Trigonal InAsSSe2 from first principles

InAsSSe2 was built from InSbSSe2 (Cm; itself made from In2Se3 by substitution) by replacing Sb by As.

How was it computed?
r2SCAN+rVV10: meta-GGA DFT (VASP), gave the structure
HSE06: hybrid DFT (VASP), at the r2SCAN+rVV10 geometry
rev-vdW-DF2: plane-wave DFT (VASP), relaxed for itself

Computing times, on virtual CPUs of a shared Intel Xeon server
Method | k-points | One run
r2SCAN+rVV10 (VASP) | 11×11×4 | 3.3 min on 1 CPU
rev-vdW-DF2 (VASP) | 11×11×4 | 77 s on 1 CPU
r2SCAN (VASP) | 11×11×4 | 4.8 min on 1 CPU
MN15-L (VASP) | 11×11×4 | 20 min on 1 CPU
HSE06 (VASP) | 10×10×4 | 5.9 min on 16 CPUs
HSE12s (VASP) | 6×6×2 | 3.8 min on 8 CPUs
RPA@r2SCAN (VASP) | n/a | 43 min on 8 CPUs
One run is the wall time to compute the 5-atom cell from scratch, at fixed geometry with those k-points, plus any analysis of its bands, orbitals and charges, which differs between methods. HSE06 (VASP) takes its exact exchange from every second k-point along each axis. The RPA's time for a cell covers about twenty starts of its program, on the primitive cell and several k-meshes, which count as one run.

The formation energy's elemental references include the S8 molecule.

Where are the atoms?
The crystal is trigonal (P3m1). Its primitive cell in JSON:
{"lattice_angstrom": [[1.9115, 3.3108, 0.0], [3.823, 0.0, 0.0], [-0.0001, 0.0, -9.23]], "species": ["S", "Se", "Se", "In", "As"], "fractional": [[0.0, 0.0, 0.0017], [0.6667, 0.6667, 0.3342], [0.3333, 0.3333, 0.6639], [0.6667, 0.6667, 0.8182], [0.3333, 0.3333, 0.182]]}

In has 3 S at 2.78 and 3 Se at 2.63 Å; As has 3 S at 2.76 and 3 Se at 2.62 Å.

What is known of its stability?
The RPA's numerical error is about 5 meV per atom in a crystal with a clear gap and 15 in one without, or at times three times that, so it doesn't resolve smaller differences. In RPA@r2SCAN (VASP), at the r2SCAN+rVV10 geometry, this crystal's formation energy from the elements is −0.384 eV/atom.

What does the calculation predict?
Property | Method and value
Band gap (eV) | r2SCAN+rVV10 gives 0.67, HSE06 gives 0.96, rev-vdW-DF2 gives 0.39
Formation energy (eV/atom) | r2SCAN+rVV10 gives −0.405, rev-vdW-DF2 gives −0.343
Volume per atom (Å³) | r2SCAN+rVV10 gives 23.36, rev-vdW-DF2 gives 23.53
Harmonic-mean electron mass (m_e) | r2SCAN+rVV10 gives 0.209, rev-vdW-DF2 gives 0.185

In r2SCAN+rVV10 the gap is indirect; the valence edge is mainly Se p.